Relaxed structures: Ge3Si2

One point defect at a time was put into Ge3Si2: Ge vacancy (next to 4 Ge); Ge vacancy (next to 2 Ge and 2 Si); H interstitial. The perfect cell has 30 atoms. Its lattice was held, and the atoms relaxed.

Ge3Si2 (I41/amd), relaxed in r2SCAN (VASP):
{"group": "I4_1/amd", "origin": 2, "cell": {"a": 3.944, "c": 27.812}, "sites": [["Ge", "4a", 0, 0.25, 0.875], ["Ge", "8e", 0, 0.25, 0.0733], ["Si", "8e", 0, 0.25, 0.2738]]}

Ge3Si2 (I41/amd), relaxed in PBEsol (GPAW):
{"group": "I4_1/amd", "origin": 2, "cell": {"a": 3.952, "c": 27.826}, "sites": [["Ge", "4a", 0, 0.25, 0.875], ["Ge", "8e", 0, 0.25, 0.0733], ["Si", "8e", 0, 0.25, 0.2737]]}

A neutral Ge vacancy (next to 4 Ge) in Ge3Si2 (I41/amd), 30-atom cell, relaxed in r2SCAN (VASP):
{"group": "F222", "cell": {"a": 5.578, "b": 16.733, "c": 27.812}, "sites": [["Ge", "4d", 0.25, 0.25, 0.75], ["Ge", "8f", 0, 0.1608, 0.5], ["Ge", "8g", 0, 0, 0.1975], ["Ge", "8h", 0.25, 0.25, 0.5517], ["Ge", "8i", 0.25, 0.0833, 0.25], ["Ge", "16k", 0.0006, 0.167, 0.302], ["Ge", "16k", 0.2278, 0.0752, 0.0487], ["Si", "8g", 0, 0, 0.4006], ["Si", "8h", 0.25, 0.25, 0.1475], ["Si", "16k", 0.0003, 0.165, 0.0999], ["Si", "16k", 0.2471, 0.0838, 0.648]]}

A neutral Ge vacancy (next to 4 Ge) in Ge3Si2 (I41/amd), 30-atom cell, relaxed in PBEsol (GPAW):
{"group": "F222", "cell": {"a": 5.589, "b": 16.767, "c": 27.826}, "sites": [["Ge", "4d", 0.25, 0.25, 0.75], ["Ge", "8f", 0, 0.1596, 0.5], ["Ge", "8g", 0, 0, 0.1971], ["Ge", "8h", 0.25, 0.25, 0.5515], ["Ge", "8i", 0.25, 0.0834, 0.25], ["Ge", "16k", 0.0007, 0.1672, 0.3023], ["Ge", "16k", 0.218, 0.0718, 0.0466], ["Si", "8g", 0, 0, 0.4018], ["Si", "8h", 0.25, 0.25, 0.1467], ["Si", "16k", 0.0015, 0.1642, 0.0993], ["Si", "16k", 0.2457, 0.0838, 0.6472]]}

A neutral H interstitial in Ge3Si2 (I41/amd), 30-atom cell, relaxed in r2SCAN (VASP):
{"group": "P-1", "cell": {"a": 5.578, "b": 8.819, "c": 14.183, "alpha": 86.44, "beta": 78.66, "gamma": 71.57}, "sites": [["Ge", "2i", 0.012, 0.5839, 0.1465], ["Ge", "2i", 0.0742, 0.2507, 0.354], ["Ge", "2i", 0.1241, 0.7513, 0.2504], ["Ge", "2i", 0.2095, 0.5778, 0.747], ["Ge", "2i", 0.257, 0.0839, 0.6445], ["Ge", "2i", 0.3303, 0.7417, 0.8486], ["Ge", "2i", 0.3526, 0.9168, 0.1512], ["Ge", "2i", 0.404, 0.5869, 0.3551], ["Ge", "2i", 0.4642, 0.0842, 0.2532], ["H", "1a", 0, 0, 0], ["Si", "2i", 0.081, 0.1145, 0.0656], ["Si", "2i", 0.1411, 0.9168, 0.5473], ["Si", "2i", 0.1908, 0.4176, 0.4528], ["Si", "2i", 0.2807, 0.2561, 0.9514], ["Si", "2i", 0.3948, 0.4179, 0.0476], ["Si", "2i", 0.4772, 0.2486, 0.5461]]}

A neutral H interstitial in Ge3Si2 (I41/amd), 30-atom cell, relaxed in PBEsol (GPAW):
{"group": "P-1", "cell": {"a": 5.589, "b": 8.837, "c": 14.191, "alpha": 86.43, "beta": 78.64, "gamma": 71.57}, "sites": [["Ge", "2i", 0.0124, 0.5834, 0.1467], ["Ge", "2i", 0.0739, 0.2507, 0.3542], ["Ge", "2i", 0.1237, 0.7509, 0.2506], ["Ge", "2i", 0.2096, 0.5779, 0.7468], ["Ge", "2i", 0.257, 0.084, 0.6443], ["Ge", "2i", 0.3321, 0.7413, 0.8483], ["Ge", "2i", 0.3527, 0.9161, 0.1516], ["Ge", "2i", 0.4038, 0.5869, 0.3553], ["Ge", "2i", 0.4638, 0.0841, 0.2536], ["H", "1a", 0, 0, 0], ["Si", "2i", 0.0811, 0.1152, 0.0661], ["Si", "2i", 0.1412, 0.9167, 0.547], ["Si", "2i", 0.1906, 0.4175, 0.453], ["Si", "2i", 0.2806, 0.2565, 0.951], ["Si", "2i", 0.3946, 0.418, 0.0473], ["Si", "2i", 0.4774, 0.2486, 0.5457]]}
